Relaxed structures: NbIr

In NbIr, every Nb atom was replaced by V or Mo. Each began in the structure of NbIr, and the atoms and the lattice relaxed within its symmetry.

NbIr (P21/m), relaxed in LDA (VASP):
{"group": "P2_1/m", "cell": {"a": 2.81, "b": 4.55, "c": 4.878, "beta": 94.74}, "sites": [["Ir", "2e", 0.4898, 0.25, 0.8217], ["Nb", "2e", 0.0797, 0.25, 0.3173]]}

NbIr (P21/m), relaxed in SOGGA11 (VASP):
{"group": "P2_1/m", "cell": {"a": 2.852, "b": 4.596, "c": 5.002, "beta": 99.02}, "sites": [["Ir", "2e", 0.4543, 0.25, 0.8185], ["Nb", "2e", 0.1057, 0.25, 0.3046]]}

NbIr (P21/m), relaxed in r2SCAN (our DFT code):
{"group": "P2_1/m", "cell": {"a": 2.844, "b": 4.611, "c": 4.933, "beta": 96.27}, "sites": [["Ir", "2e", 0.4774, 0.25, 0.8203], ["Nb", "2e", 0.0911, 0.25, 0.3124]]}

VIr (P21/m), unstable to distortion according to a learned potential, relaxed in PBEsol (our DFT code):
{"group": "P2_1/m", "cell": {"a": 2.712, "b": 4.301, "c": 4.627, "beta": 91.72}, "sites": [["Ir", "2e", 0.4989, 0.25, 0.8146], ["V", "2e", 0.0429, 0.25, 0.3252]]}

VIr (P21/m), unstable to distortion according to a learned potential, relaxed in SOGGA11 (VASP):
{"group": "P2_1/m", "cell": {"a": 2.753, "b": 4.403, "c": 4.697, "beta": 93.17}, "sites": [["Ir", "2e", 0.4901, 0.25, 0.8169], ["V", "2e", 0.0675, 0.25, 0.3212]]}

VIr (P21/m), unstable to distortion according to a learned potential, relaxed in r2SCAN (our DFT code):
{"group": "P2_1/m", "cell": {"a": 2.724, "b": 4.359, "c": 4.639, "beta": 93.32}, "sites": [["Ir", "2e", 0.493, 0.25, 0.816], ["V", "2e", 0.0745, 0.25, 0.3258]]}

MoIr (Pmma), relaxed in LDA (VASP):
{"group": "Pmma", "cell": {"a": 4.402, "b": 2.736, "c": 4.78}, "sites": [["Ir", "2e", 0.25, 0, 0.1747], ["Mo", "2f", 0.25, 0.5, 0.6708]]}

MoIr (Pmma), relaxed in SOGGA11 (VASP):
{"group": "Pmma", "cell": {"a": 4.429, "b": 2.759, "c": 4.831}, "sites": [["Ir", "2f", 0.25, 0.5, 0.1759], ["Mo", "2e", 0.25, 0, 0.6705]]}

VIr (P21/m), held on the lattice of NbIr, relaxed in PBEsol (our DFT code):
{"group": "P2_1/m", "cell": {"a": 2.822, "b": 4.57, "c": 4.898, "beta": 94.93}, "sites": [["Ir", "2e", 0.4813, 0.25, 0.8161], ["V", "2e", 0.1058, 0.25, 0.3263]]}

VIr (P21/m), held on the lattice of NbIr, relaxed in LDA (VASP):
{"group": "P2_1/m", "cell": {"a": 2.81, "b": 4.55, "c": 4.878, "beta": 94.73}, "sites": [["Ir", "2e", 0.4821, 0.25, 0.8152], ["V", "2e", 0.1046, 0.25, 0.3269]]}

VIr (P21/m), held on the lattice of NbIr, relaxed in SOGGA11 (VASP):
{"group": "P2_1/m", "cell": {"a": 2.852, "b": 4.596, "c": 5.001, "beta": 99.02}, "sites": [["Ir", "2e", 0.4506, 0.25, 0.8189], ["V", "2e", 0.1163, 0.25, 0.3093]]}

VIr (P21/m), held on the lattice of NbIr, relaxed in r2SCAN (our DFT code):
{"group": "P2_1/m", "cell": {"a": 2.844, "b": 4.61, "c": 4.933, "beta": 96.26}, "sites": [["Ir", "2e", 0.4747, 0.25, 0.8129], ["V", "2e", 0.1262, 0.25, 0.3254]]}
